Relaxed structures: AgInSe2

In AgInSe2, one In atom in 7 was replaced by Zn or Pb. All runs used one cell of 28 atoms, in which the atoms and the lattice relaxed.

Zn substituting for In in AgInSe2 (R-3m), 1 in 7, relaxed in r2SCAN (VASP):
{"group": "R-3", "cell": {"a": 10.432, "c": 19.752}, "sites": [["Ag", "3b", 0, 0, 0.5], ["Ag", "18f", 0.0406, 0.2382, 0.1678], ["In", "18f", 0.0513, 0.2417, 0.6667], ["Se", "6c", 0, 0, 0.2542], ["Se", "18f", 0.0448, 0.2309, 0.9212], ["Se", "18f", 0.0502, 0.2391, 0.4138], ["Zn", "3a", 0, 0, 0]]}

Zn substituting for In in AgInSe2 (R-3m), 1 in 7, relaxed in PBEsol (VASP):
{"group": "R-3", "cell": {"a": 10.358, "c": 19.262}, "sites": [["Ag", "3a", 0, 0, 0], ["Ag", "18f", 0.0413, 0.8028, 0.6677], ["In", "18f", 0.0517, 0.8102, 0.167], ["Se", "6c", 0, 0, 0.25], ["Se", "18f", 0.0436, 0.8157, 0.4183], ["Se", "18f", 0.0508, 0.8113, 0.9173], ["Zn", "3b", 0, 0, 0.5]]}

Pb substituting for In in AgInSe2 (R-3m), 1 in 7, relaxed in r2SCAN (VASP):
{"group": "R-3", "cell": {"a": 10.594, "c": 19.708}, "sites": [["Ag", "3b", 0, 0, 0.5], ["Ag", "18f", 0.0532, 0.2359, 0.1654], ["In", "18f", 0.0445, 0.2369, 0.6668], ["Pb", "3a", 0, 0, 0], ["Se", "6c", 0, 0, 0.2535], ["Se", "18f", 0.0415, 0.2339, 0.4128], ["Se", "18f", 0.048, 0.2554, 0.9147]]}

Pb substituting for In in AgInSe2 (R-3m), 1 in 7, relaxed in PBEsol (VASP):
{"group": "R-3", "cell": {"a": 10.494, "c": 19.325}, "sites": [["Ag", "3a", 0, 0, 0], ["Ag", "18f", 0.0529, 0.8168, 0.6653], ["In", "18f", 0.0442, 0.8076, 0.1666], ["Pb", "3b", 0, 0, 0.5], ["Se", "6c", 0, 0, 0.2492], ["Se", "18f", 0.042, 0.8078, 0.9156], ["Se", "18f", 0.0484, 0.7947, 0.4124]]}
